Relaxed structures: Mg4Sb2O

Films of Mg4Sb2O with (001) faces were cut to different thicknesses. Each has the bulk's composition, and bare surfaces. The in-plane lattice was held at the bulk's, and all atoms relaxed.

The (001) surface of Mg4Sb2O (I4/mmm), 7.2 Å film, relaxed in PBEsol (VASP):
7
Lattice="4.314 0 0 0 4.314 0 0 0 17.475" pbc="T T F"
Sb 2.157 2.157 6.51
Mg 0 0 6.559
O 0 0 8.737
Mg 2.157 0 8.737
Mg 0 2.157 8.737
Mg 0 0 10.916
Sb 2.157 2.157 10.965

The (001) surface of Mg4Sb2O (I4/mmm), 14.4 Å film, relaxed in PBEsol (VASP):
14
Lattice="4.314 0 0 0 4.314 0 0 0 24.6705" pbc="T T F"
Sb 2.157 2.157 6.521
Mg 0 0 6.561
O 0 0 8.725
Mg 2.157 0 8.729
Mg 0 2.157 8.729
Sb 2.157 2.157 10.822
Mg 0 0 10.98
Mg 2.157 2.157 13.691
Sb 0 0 13.848
Mg 2.157 0 15.941
Mg 0 2.157 15.941
O 2.157 2.157 15.945
Sb 0 0 18.149
Mg 2.157 2.157 18.109

The (001) surface of Mg4Sb2O (I4/mmm), 21.6 Å film, relaxed in PBEsol (VASP):
21
Lattice="4.314 0 0 0 4.314 0 0 0 31.8661" pbc="T T F"
Sb 2.157 2.157 6.522
Mg 0 0 6.563
O 0 0 8.73
Mg 2.157 0 8.732
Mg 0 2.157 8.732
Sb 2.157 2.157 10.826
Mg 0 0 10.983
Mg 2.157 2.157 13.7
Sb 0 0 13.853
Mg 2.157 0 15.933
Mg 0 2.157 15.933
O 2.157 2.157 15.933
Sb 0 0 18.013
Mg 2.157 2.157 18.166
Mg 0 0 20.883
Sb 2.157 2.157 21.04
O 0 0 23.136
Mg 2.157 0 23.134
Mg 0 2.157 23.134
Mg 0 0 25.303
Sb 2.157 2.157 25.344
